Monoclinic AlInGa2Zn2O8 from first principles

This crystal was modelled from InGaZnO4 (R3m) by replacing 50% of the In by Al in an ordered pattern.

PBEsol: plane-wave DFT (VASP), gave the structure
HSE06@PBE: hybrid DFT (GPAW), at the PBEsol geometry
MACE-MPA-0: machine-learned potential, relaxed for itself

Computing times, on virtual CPUs of a shared server
Method | k-points | One run
PBEsol (VASP) | 8×5×3 | not given
LAK (VASP) | 8×5×3 | not given
HSE06@PBE (GPAW) | 4×3×2 | 3 min on 4 CPUs
MACE-MPA-0 | n/a | under 1 s on 1 CPU
One run is the wall time to compute the 14-atom cell from scratch, at fixed geometry with those k-points, plus any analysis of its bands, orbitals and charges, which differs between methods.

Property | Method and value
Band gap (eV) | PBEsol gives 1.46, HSE06@PBE gives 3.39
Formation energy (eV/atom) | PBEsol gives −1.941, MACE-MPA-0 gives −1.991
Volume per atom (Å³) | PBEsol gives 10.97, MACE-MPA-0 gives 11.37
Bulk modulus (GPa) | MACE-MPA-0 gives 160
Harmonic-mean electron mass (m_e) | PBEsol gives 0.220

In PBEsol the gap is direct in this ordered cell; the valence edge is mainly O p and Zn d.

At 0 K, MACE-MPA-0 finds no imaginary vibration in a supercell of 28 atoms. Its PBEsol energy of mixing from InGaZnO4 and AlGaZnO4 in the R3m structure is −6 meV/atom.

Monoclinic, Pm (No. 6), with a = 5.602 Å, b = 3.209 Å, c = 8.733 Å, β = 102.0°
O 1a (0.733, 0, 0.104), 1b (0.174, 1/2, 0.103), 1b (0.818, 1/2, 0.874), 1a (0.256, 0, 0.877), 1a (0.875, 0, 0.631), 1b (0.388, 1/2, 0.659), 1b (0.631, 1/2, 0.405), 1a (0.145, 0, 0.415)
Zn 1a (0.785, 0, 0.336), 1b (0.275, 1/2, 0.330)
Ga 1b (0.715, 1/2, 0.643), 1a (0.211, 0, 0.644)
Al 1a (0.996, 0, 0.990)
In 1b (0.496, 1/2, 0.987)